Ru2VMoN2 (P4mm)

This crystal was modelled from Ta2VMoN2 (P4mm; itself made from TaMoN by substitution) by replacing Ta by Ru.

The geometry is from PBEsol (VASP, 520 eV cutoff) under symmetry constraints. Values from the machine-learned potential PET-OMat-S follow a separate relaxation.

Computing times, on virtual CPUs of a shared server
Method | k-points | One run
PBEsol (VASP) | 13×13×5 | 93 s on 1 CPU
r2SCAN (VASP) | 13×13×5 | 3.5 min on 1 CPU
PET-OMat-S | n/a | under 1 s on 1 CPU
One run is the wall time to compute the 6-atom cell from scratch, at fixed geometry with those k-points, plus any analysis of its bands, orbitals and charges, which differs between methods.

A machine-learned potential finds that this structure, once disturbed, distorts and gains at least 21 meV per atom. The plasma energy is the unscreened one, from the bands' slopes on the Fermi surface, which was sampled on a fine grid of its own, and not on the k-mesh. It is not the plasmon's energy, which is shifted by transitions between bands. Among metals that have been measured, Drude fits to optical data mostly come within 10% of such values for simple and noble metals. They are up to about 40% lower for transition metals and their compounds, and lower still for strongly correlated ones. The mean over directions is a root mean square. The product ρλ of resistivity and mean free path follows from the Fermi surface alone, which was sampled on a fine grid of its own, and not on the k-mesh. It assumes one mean free path λ for all electrons, and gives neither ρ nor λ by itself. The smaller it is, the less resistivity a thin film's or wire's surfaces add. As a guide to real films it is rough: among metals that have been measured, fits to resistivity against thickness match it for some, and are larger for most, at times tenfold. The mean over directions is a harmonic one, and can be far from the value in any one direction: here the values in the basal plane and along c differ by a factor of up to 1.6.

The crystal is tetragonal (P4mm). Its primitive cell in extended XYZ format, in Å:
6
Lattice="3.0089 0 0 0 3.0089 0 0 0 7.4067" pbc="T T T"
N 0 0 2.723
N 1.504 1.504 4.721
V 1.504 1.504 6.567
Mo 0 0 0.754
Ru 0 0 4.883
Ru 1.504 1.504 2.572

Property | Method and value
Formation energy (eV/atom) | PBEsol gives 0.128, PET-OMat-S gives 0.191
Volume per atom (Å³) | PBEsol gives 11.18, PET-OMat-S gives 11.52
Drude plasma energy (mean over directions), in eV | PBEsol gives 4.16
Resistivity times mean free path, ρλ (mean over directions), in 10⁻¹⁶ Ω m² | PBEsol gives 9.1

It has no band gap in PBEsol.

At 0 K, PET-OMat-S finds it unstable, with imaginary vibration at the zone centre (down to 207i cm⁻¹). In PBEsol it is unstable against its elements.